CsNaPb2I6 (P4/mmm)

This crystal was built from CsRbPb2I6 (P4/mmm; itself made from CsPbI3 by substitution) by replacing Rb by Na.

How was it computed?
We optimised the atoms and lattice with plane-wave PBEsol in Quantum ESPRESSO, keeping the symmetry. We then ran the hybrid PBE0 (VASP) on the result. For comparison we relaxed it with the machine-learned potential PET-OMAD-S.

Computing times, on virtual CPUs of a shared server
Method | k-points | One run
PBEsol (Quantum ESPRESSO) | 4×4×2 | 2.3 min on 6 CPUs
PBE0 (VASP) | 2×2×1 | not given
PET-OMAD-S | n/a | under 1 s on 1 CPU
One run is the wall time to compute the 10-atom cell from scratch, at fixed geometry with those k-points, plus any analysis of its bands, orbitals and charges, which differs between methods.

A machine-learned potential finds that this structure, once disturbed, distorts and gains at least 94 meV per atom. Spin-orbit coupling is left out of the properties listed below, though the crystal holds I and Pb. The formation energy's elemental references include the I2 molecule.

What does the calculation predict?
Band gap (eV): PBEsol gives 1.21, PBE0 gives 2.60
Formation energy (eV/atom): PBEsol gives −1.001, PET-OMAD-S gives −0.969
Volume per atom (Å³): PBEsol gives 48.53, PET-OMAD-S gives 48.19

In PBEsol the gap is direct; the valence edge is mainly I p and Pb s; the conduction edge is mainly Pb p.

What is known of its stability?
At 0 K, PET-OMAD-S finds it unstable, with imaginary vibration at the zone centre (down to 73i cm⁻¹).

Where are the atoms?
data_CsNaPb2I6
_symmetry_space_group_name_H-M 'P4/mmm'
_symmetry_Int_Tables_number 123
_cell_length_a 6.236
_cell_length_b 6.236
_cell_length_c 12.478
_cell_angle_alpha 90
_cell_angle_beta 90
_cell_angle_gamma 90
loop_
_atom_site_label
_atom_site_fract_x
_atom_site_fract_y
_atom_site_fract_z
Na1 0.5 0.5 0
I1 0 0 0
I2 0 0.5 0.2376
I3 0 0 0.5
Cs1 0.5 0.5 0.5
Pb1 0 0 0.2486

Pb has 6 I at 3.10 to 3.14 Å.